Relaxed structures: C2N2Te

In C2N2Te, every Te atom was replaced by O or S. Each began in the structure of C2N2Te, and the atoms and the lattice relaxed within its symmetry.

C2N2Te (Cmce), relaxed in rVV10 (VASP):
{"group": "Cmce", "cell": {"a": 9.187, "b": 7.252, "c": 13.019}, "sites": [["C", "16g", 0.1562, 0.0984, 0.6251], ["N", "16g", 0.2464, 0.015, 0.3752], ["Te", "8f", 0, 0.1857, 0.1247]]}

C2N2Te (Cmce), relaxed in r2SCAN+D3(BJ) (VASP):
{"group": "Cmce", "cell": {"a": 9.144, "b": 7.15, "c": 13.174}, "sites": [["C", "16g", 0.1538, 0.0764, 0.6255], ["N", "16g", 0.2425, 0.0398, 0.3748], ["Te", "8f", 0, 0.208, 0.1251]]}

C2N2Te (Cmce), relaxed in LDA (our DFT code):
{"group": "Cmce", "cell": {"a": 8.919, "b": 7.032, "c": 12.881}, "sites": [["C", "16g", 0.1563, 0.099, 0.6252], ["N", "16g", 0.2464, 0.0196, 0.3752], ["Te", "8f", 0, 0.1799, 0.1247]]}

C2N2Te (Cmce), relaxed in optPBE-vdW (VASP):
{"group": "Cmce", "cell": {"a": 9.209, "b": 7.316, "c": 13.48}, "sites": [["C", "16g", 0.1556, 0.0765, 0.6253], ["N", "16g", 0.2452, 0.0365, 0.375], ["Te", "8f", 0, 0.2098, 0.125]]}

C2N2Te (Cmce), relaxed in r2SCAN+rVV10 (our DFT code):
{"group": "Cmce", "cell": {"a": 9.145, "b": 7.15, "c": 13.133}, "sites": [["C", "16g", 0.1543, 0.0748, 0.6255], ["N", "16g", 0.2427, 0.0408, 0.3748], ["Te", "8f", 0, 0.2097, 0.1251]]}

C2N2O (Cmce), unstable to distortion according to a learned potential, relaxed in rVV10 (VASP) (doubtful: two programs disagree under rVV10):
{"group": "Cmce", "cell": {"a": 8.128, "b": 6.703, "c": 12.081}, "sites": [["C", "16g", 0.1393, 0.2143, 0.6261], ["N", "16g", 0.2332, 0.1362, 0.8819], ["O", "8f", 0, 0.1859, 0.1376]]}

C2N2O (Cmce), unstable to distortion according to a learned potential, relaxed in r2SCAN+D3(BJ) (VASP) (doubtful: two programs disagree under rVV10):
{"group": "Cmce", "cell": {"a": 8.039, "b": 6.753, "c": 12.174}, "sites": [["C", "16g", 0.1397, 0.215, 0.6263], ["N", "16g", 0.2318, 0.1388, 0.8819], ["O", "8f", 0, 0.1879, 0.138]]}

C2N2O (Cmce), unstable to distortion according to a learned potential, relaxed in LDA (our DFT code):
{"group": "Cmce", "cell": {"a": 8.158, "b": 6.376, "c": 11.879}, "sites": [["C", "16g", 0.1362, 0.2299, 0.6191], ["N", "16g", 0.2413, 0.1392, 0.8805], ["O", "8f", 0, 0.1653, 0.1189]]}

C2N2O (Cmce), unstable to distortion according to a learned potential, relaxed in optPBE-vdW (VASP):
{"group": "Cmce", "cell": {"a": 8.053, "b": 6.892, "c": 12.367}, "sites": [["C", "16g", 0.1408, 0.2092, 0.6295], ["N", "16g", 0.2293, 0.1381, 0.8826], ["O", "8f", 0, 0.1974, 0.147]]}

C2N2O (Cmce), unstable to distortion according to a learned potential, relaxed in r2SCAN+rVV10 (our DFT code):
{"group": "Cmce", "cell": {"a": 8.079, "b": 6.763, "c": 12.191}, "sites": [["C", "16g", 0.138, 0.2164, 0.6236], ["N", "16g", 0.2357, 0.1375, 0.8817], ["O", "8f", 0, 0.1838, 0.1309]]}

C2N2S (Cmce), relaxed in HSE06+D3 (VASP) (doubtful: two programs disagree under rVV10):
{"group": "Cmce", "cell": {"a": 8.848, "b": 7.046, "c": 12.967}, "sites": [["C", "16g", 0.1405, 0.194, 0.6226], ["N", "16g", 0.2404, 0.0886, 0.621], ["S", "8f", 0, 0.1437, 0.1249]]}

C2N2S (Cmce), relaxed in rVV10 (VASP) (doubtful: two programs disagree under rVV10):
{"group": "Cmce", "cell": {"a": 8.847, "b": 6.998, "c": 12.271}, "sites": [["C", "16g", 0.1422, 0.1963, 0.6228], ["N", "16g", 0.2438, 0.0899, 0.6203], ["S", "8f", 0, 0.1387, 0.126]]}

C2N2S (Cmce), relaxed in r2SCAN+D3(BJ) (VASP) (doubtful: two programs disagree under rVV10):
{"group": "Cmce", "cell": {"a": 8.876, "b": 6.983, "c": 12.33}, "sites": [["C", "16g", 0.1406, 0.1957, 0.6225], ["N", "16g", 0.2418, 0.0904, 0.62], ["S", "8f", 0, 0.1414, 0.126]]}

C2N2S (Cmce), relaxed in LDA (our DFT code):
{"group": "Cmce", "cell": {"a": 8.537, "b": 6.745, "c": 12.117}, "sites": [["C", "16g", 0.1439, 0.1973, 0.622], ["N", "16g", 0.2451, 0.0831, 0.6201], ["S", "8f", 0, 0.1296, 0.1241]]}

C2N2S (Cmce), relaxed in optPBE-vdW (VASP):
{"group": "Cmce", "cell": {"a": 8.989, "b": 7.107, "c": 12.553}, "sites": [["C", "16g", 0.1404, 0.1927, 0.6229], ["N", "16g", 0.2416, 0.0899, 0.6204], ["S", "8f", 0, 0.1458, 0.1265]]}

C2N2S (Cmce), relaxed in r2SCAN+rVV10 (our DFT code):
{"group": "Cmce", "cell": {"a": 8.892, "b": 6.995, "c": 12.33}, "sites": [["C", "16g", 0.1409, 0.196, 0.6225], ["N", "16g", 0.2415, 0.0914, 0.6198], ["S", "8f", 0, 0.1406, 0.1261]]}
